Relaxed structures: MnCo2Sn3

In MnCo2Sn3, a fraction x of the Mn atoms was replaced by V. Every composition used one cell of 12 atoms with 2 of these sites, and the atoms and the lattice relaxed.

MnCo2Sn3 (Cmmm), spin-polarized, relaxed in r2SCAN (VASP):
{"group": "Cmmm", "cell": {"a": 5.515, "b": 8.855, "c": 4.366}, "sites": [["Co", "4e", 0.25, 0.25, 0], ["Mn", "2a", 0, 0, 0], ["Sn", "2b", 0, 0.5, 0], ["Sn", "4j", 0, 0.1802, 0.5]]}

MnCo2Sn3 (Cmmm), spin-polarized, relaxed in PBEsol (VASP):
{"group": "Cmmm", "cell": {"a": 5.361, "b": 8.835, "c": 4.313}, "sites": [["Co", "4e", 0.25, 0.25, 0], ["Mn", "2a", 0, 0, 0], ["Sn", "2b", 0, 0.5, 0], ["Sn", "4j", 0, 0.1744, 0.5]]}

MnVCo4Sn6 (Immm), spin-polarized, relaxed in PBEsol (VASP):
{"group": "Immm", "cell": {"a": 5.39, "b": 8.656, "c": 8.92}, "sites": [["Co", "8m", 0.2492, 0, 0.2494], ["Mn", "2d", 0, 0.5, 0], ["Sn", "2b", 0, 0.5, 0.5], ["Sn", "2c", 0, 0, 0.5], ["Sn", "8l", 0, 0.2515, 0.1753], ["V", "2a", 0, 0, 0]]}

VCo2Sn3 (Cmmm), spin-polarized, relaxed in r2SCAN (VASP):
{"group": "Cmmm", "cell": {"a": 5.322, "b": 9.458, "c": 4.478}, "sites": [["Co", "4e", 0.25, 0.25, 0], ["Sn", "2b", 0, 0.5, 0], ["Sn", "4j", 0, 0.1654, 0.5], ["V", "2a", 0, 0, 0]]}

VCo2Sn3 (Cmmm), spin-polarized, relaxed in PBEsol (VASP):
{"group": "Cmmm", "cell": {"a": 5.389, "b": 9.026, "c": 4.333}, "sites": [["Co", "4e", 0.25, 0.25, 0], ["Sn", "2b", 0, 0.5, 0], ["Sn", "4j", 0, 0.1748, 0.5], ["V", "2a", 0, 0, 0]]}
